KLiBe2Sb2 (P-3m1)

KLiBe2Sb2 was derived from KLiBe2P2 (P-3m1) by replacing P by Sb.

r2SCAN: meta-GGA DFT (VASP), gave the structure
HSE06: hybrid DFT (VASP), at the r2SCAN geometry

Computing times, on virtual CPUs of a shared Intel Xeon server
Method | k-points | One run
r2SCAN (VASP) | 8×8×3 | not given
rSCAN (GPAW) | 8×8×3 | 2.1 min on 2 CPUs
MS0 (VASP) | 8×8×3 | not given
HSE06 (VASP) | 5×5×2 | not given
HSE12s (VASP) | 5×5×2 | not given
One run is the wall time to compute the 6-atom cell from scratch, at fixed geometry with those k-points, plus any analysis of its bands, orbitals and charges, which differs between methods.

Spin-orbit coupling is left out of the gap, though the crystal holds Sb. A mobility here is the drift mobility that phonons alone allow, with no impurities, defects or alloy disorder; a Hall mobility can be 0.6 to 2 times that. It is from the Boltzmann equation at the r2SCAN geometry, with bands fitted to a separate HSE06 run and spin–orbit coupling added. The phonons and couplings are PBEsol's, as the program for them takes no meta-GGA. The phonons are adjusted to match the speeds of sound and zone-centre vibrations of r2SCAN (VASP), and PBEsol's permittivity is lowered by a rule tuned to measured ones. In tests with r2SCAN the mobility was 0.7 to 1.2 times the highest measured one for the purest crystals (Si, Ge, GaAs and InP). Across 33 crystals this ratio was typically 1.3, as it was with PBEsol, and between 0.8 and 5 in four cases out of five. A change of under about 10% can be numerical.

The crystal is trigonal (P-3m1). Its primitive cell in POSCAR format:
KLiBe2Sb2
1.0
4.1997 0 0
-2.0998 3.637 0
0 0 8.6885
Li Be Sb K
1 2 2 1
Direct
0 0 0.5
0.3333 0.6667 0.3665
0.6667 0.3333 0.6335
0.3333 0.6667 0.7014
0.6667 0.3333 0.2986
0 0 0

Method | Band gap (eV) | Formation energy (eV/atom) | Volume per atom (Å³) | Electron mobility at 300 K (mean over directions), in cm²/(V s)
r2SCAN | 1.29 | −0.317 | 22.12 | 51.5
HSE06 | 1.57 | n/a | n/a | n/a

In r2SCAN the gap is indirect; the valence edge is mainly Sb p. The machine-learned potential PET-OMAD-S+D3(BJ) disagrees on the volume per atom, giving 19.96 Å³. PBEsol+SOC in the program VASP disagrees on the band gap, giving 0.80 eV.

At 0 K, r2SCAN finds no imaginary vibration at the zone centre.